Relaxed structures: TaP

One point defect at a time was put into TaP: P interstitial; Al interstitial; N interstitial. The perfect cell has 36 atoms. Its lattice was held, and the atoms relaxed.

A neutral P interstitial in TaP (I41md), 36-atom cell, relaxed in r2SCAN:
{"group": "Imm2", "cell": {"a": 9.964, "b": 9.964, "c": 11.415}, "sites": [["P", "2a", 0, 0, 0.4124], ["P", "2a", 0, 0, 0.6072], ["P", "2b", 0, 0.5, 0.8296], ["P", "4c", 0.1639, 0.5, 0.0857], ["P", "4c", 0.1961, 0, 0.3208], ["P", "4d", 0, 0.1653, 0.8367], ["P", "4d", 0, 0.3327, 0.5791], ["P", "8e", 0.1648, 0.3322, 0.3346], ["P", "8e", 0.1667, 0.1686, 0.0819], ["Ta", "2a", 0, 0, 0.0034], ["Ta", "2b", 0, 0.5, 0.2528], ["Ta", "4c", 0.1672, 0.5, 0.5006], ["Ta", "4c", 0.1713, 0, 0.757], ["Ta", "4d", 0, 0.1636, 0.2496], ["Ta", "4d", 0, 0.335, 0.9994], ["Ta", "8e", 0.163, 0.326, 0.7455], ["Ta", "8e", 0.1679, 0.1614, 0.5009]]}

A neutral P interstitial in TaP (I41md), 36-atom cell, relaxed in PBEsol:
{"group": "Imm2", "cell": {"a": 9.925, "b": 9.925, "c": 11.289}, "sites": [["P", "2a", 0, 0, 0.4126], ["P", "2a", 0, 0, 0.6078], ["P", "2b", 0, 0.5, 0.8294], ["P", "4c", 0.1638, 0.5, 0.0853], ["P", "4c", 0.1969, 0, 0.3202], ["P", "4d", 0, 0.164, 0.8368], ["P", "4d", 0, 0.3325, 0.5784], ["P", "8e", 0.1646, 0.3322, 0.3345], ["P", "8e", 0.167, 0.1685, 0.0819], ["Ta", "2a", 0, 0, 0.0042], ["Ta", "2b", 0, 0.5, 0.2529], ["Ta", "4c", 0.167, 0.5, 0.5011], ["Ta", "4c", 0.172, 0, 0.757], ["Ta", "4d", 0, 0.164, 0.2497], ["Ta", "4d", 0, 0.3346, 0.9994], ["Ta", "8e", 0.1626, 0.3253, 0.7459], ["Ta", "8e", 0.1683, 0.1617, 0.5006]]}

A neutral Al interstitial in TaP (I41md), 36-atom cell, relaxed in r2SCAN:
{"group": "Imm2", "cell": {"a": 9.964, "b": 9.964, "c": 11.415}, "sites": [["Al", "2a", 0, 0, 0.4128], ["P", "2a", 0, 0, 0.6042], ["P", "2b", 0, 0.5, 0.8312], ["P", "4c", 0.1651, 0.5, 0.0857], ["P", "4c", 0.1919, 0, 0.3219], ["P", "4d", 0, 0.1649, 0.8369], ["P", "4d", 0, 0.3328, 0.5802], ["P", "8e", 0.1656, 0.3323, 0.3337], ["P", "8e", 0.1675, 0.1668, 0.0821], ["Ta", "2a", 0, 0, 0.0031], ["Ta", "2b", 0, 0.5, 0.2517], ["Ta", "4c", 0.1664, 0.5, 0.4997], ["Ta", "4c", 0.171, 0, 0.7557], ["Ta", "4d", 0, 0.1701, 0.2445], ["Ta", "4d", 0, 0.3335, 0.0005], ["Ta", "8e", 0.1627, 0.327, 0.7472], ["Ta", "8e", 0.171, 0.1667, 0.5023]]}

A neutral Al interstitial in TaP (I41md), 36-atom cell, relaxed in PBEsol:
{"group": "Imm2", "cell": {"a": 9.925, "b": 9.925, "c": 11.289}, "sites": [["Al", "2a", 0, 0, 0.4128], ["P", "2a", 0, 0, 0.6056], ["P", "2b", 0, 0.5, 0.8307], ["P", "4c", 0.1648, 0.5, 0.0857], ["P", "4c", 0.1925, 0, 0.3211], ["P", "4d", 0, 0.1644, 0.8368], ["P", "4d", 0, 0.3324, 0.5795], ["P", "8e", 0.1654, 0.332, 0.3337], ["P", "8e", 0.1676, 0.1668, 0.0818], ["Ta", "2a", 0, 0, 0.0035], ["Ta", "2b", 0, 0.5, 0.2523], ["Ta", "4c", 0.1662, 0.5, 0.5], ["Ta", "4c", 0.1716, 0, 0.7563], ["Ta", "4d", 0, 0.1699, 0.2446], ["Ta", "4d", 0, 0.3337, 0.0005], ["Ta", "8e", 0.1624, 0.3265, 0.7472], ["Ta", "8e", 0.1712, 0.1663, 0.5024]]}

A neutral N interstitial in TaP (I41md), 36-atom cell, relaxed in r2SCAN:
{"group": "Imm2", "cell": {"a": 9.964, "b": 9.964, "c": 11.415}, "sites": [["N", "2b", 0, 0.5, 0.4062], ["P", "2a", 0, 0, 0.5829], ["P", "2b", 0, 0.5, 0.835], ["P", "4c", 0.165, 0, 0.334], ["P", "4c", 0.1698, 0.5, 0.0787], ["P", "4d", 0, 0.1657, 0.8341], ["P", "4d", 0, 0.3266, 0.5912], ["P", "8e", 0.1655, 0.1679, 0.0841], ["P", "8e", 0.1727, 0.3297, 0.3307], ["Ta", "2a", 0, 0, 0.0007], ["Ta", "2b", 0, 0.5, 0.2372], ["Ta", "4c", 0.1644, 0.5, 0.5069], ["Ta", "4c", 0.1682, 0, 0.75], ["Ta", "4d", 0, 0.1688, 0.2511], ["Ta", "4d", 0, 0.3323, 0.9989], ["Ta", "8e", 0.1651, 0.1687, 0.4993], ["Ta", "8e", 0.1669, 0.3348, 0.7516]]}

A neutral N interstitial in TaP (I41md), 36-atom cell, relaxed in PBEsol:
{"group": "Imm2", "cell": {"a": 9.925, "b": 9.925, "c": 11.289}, "sites": [["N", "2b", 0, 0.5, 0.4066], ["P", "2a", 0, 0, 0.5825], ["P", "2b", 0, 0.5, 0.8342], ["P", "4c", 0.165, 0, 0.3338], ["P", "4c", 0.1701, 0.5, 0.0774], ["P", "4d", 0, 0.1656, 0.8336], ["P", "4d", 0, 0.3268, 0.5913], ["P", "8e", 0.1654, 0.1683, 0.0842], ["P", "8e", 0.1717, 0.3312, 0.3307], ["Ta", "2a", 0, 0, 0.0011], ["Ta", "2b", 0, 0.5, 0.2357], ["Ta", "4c", 0.1651, 0.5, 0.508], ["Ta", "4c", 0.1683, 0, 0.7499], ["Ta", "4d", 0, 0.1689, 0.2516], ["Ta", "4d", 0, 0.3324, 0.9987], ["Ta", "8e", 0.1648, 0.169, 0.4994], ["Ta", "8e", 0.1672, 0.3344, 0.752]]}
